Orthorhombic Ca4Pd4NiAs5 from first principles

The starting structure is that of Sr4Pd5P5 (Cmcm), with the Pd on one of its sites replaced by Ni, Sr replaced by Ca, and P replaced by As.

Method
VASP relaxed the atoms and the lattice in PBE, with PBE PAW potentials (Ca_pv, Ni_pv, As, Pd), a 520 eV cutoff, Gaussian smearing of 0.1 eV and 6×3×6 k-points along the computed cell's own vectors. The spins are collinear and spin–orbit coupling is left out, so no moment has an orbital part. An atom's moment is the part within a sphere round it, so the atoms' moments needn't add up to the cell's.

Computing times, on virtual CPUs of a shared server
Method | k-points | Work | Runs | Total CPU time
PBE (VASP) | 6×3×6 | 1 cell of 28 atoms, relaxed | 4 | 10 h
A total includes any relaxation, mostly from another method's geometry, and further runs for band edges, spin states, other properties or references, whose cells and meshes can differ.

The PBE formation energy is against the pure elements, each relaxed by the same method, and has no fitted corrections. In a test on known compounds, such values lay typically 0.05 eV per atom from measured enthalpies, and over 0.18 in one case of ten. It doesn't show whether the crystal is stable against other compounds.

Structure
The crystal is orthorhombic (Cmcm). Its 28-atom cell in POSCAR format:
Ca4Pd4NiAs5
1.0
4.2 0 0
0 0 8.3926
2.1 -16.1888 0
Ca Ni As Pd
8 2 10 8
Direct
0.8051 0.4987 0.3898
0.1949 0.5013 0.6102
0.1949 0.9987 0.6102
0.8051 0.0013 0.3898
0.5795 0.0026 0.841
0.4205 0.5026 0.159
0.4205 0.9974 0.159
0.5795 0.4974 0.841
0.7346 0.25 0.5307
0.2654 0.75 0.4693
0.2636 0.25 0.4729
0.0469 0.25 0.9061
0.0461 0.75 0.9079
0.9531 0.75 0.0939
0.9539 0.25 0.0921
0.6578 0.75 0.6845
0.3422 0.25 0.3155
0.3371 0.75 0.3257
0.7364 0.75 0.5271
0.6629 0.25 0.6743
0 0.5 0
0.8791 0.25 0.2419
0.1209 0.75 0.7581
0.1222 0.25 0.7556
0.8778 0.75 0.2444
0.5004 0.25 0.9992
0.4996 0.75 0.0008
0 0 0

Spin moments in μB, in the same order of atoms:
PBE: 0.00 0.00 0.00 0.00 0.00 0.00 0.00 0.00 0.00 0.00 0.00 0.00 0.00 0.00 0.00 0.00 0.00 0.00 0.00 0.00 0.00 0.00 0.00 0.00 0.00 0.00 0.00 0.00

Results
Property | Method and value
Net spin moment of the 28-atom cell | PBE gives 0.00 μB
Formation energy | PBE gives −0.865 eV/atom
Volume | PBE gives 20.38 Å³ per atom

In PBE the state given has no atom with a moment of 0.1 μB or more, and no gap or one of under 0.1 eV. Its spins started with sizes of 1.5 μB on Ni. The crystal was first relaxed from a start with parallel spins, and one other pattern of signs was then tried at that geometry. That ended with much the same moments as the first. An order that wasn't tried may lie lower. The relaxation kept the symmetry of the atoms and their starting spins. Any distortions of under 0.02 Å were then averaged out.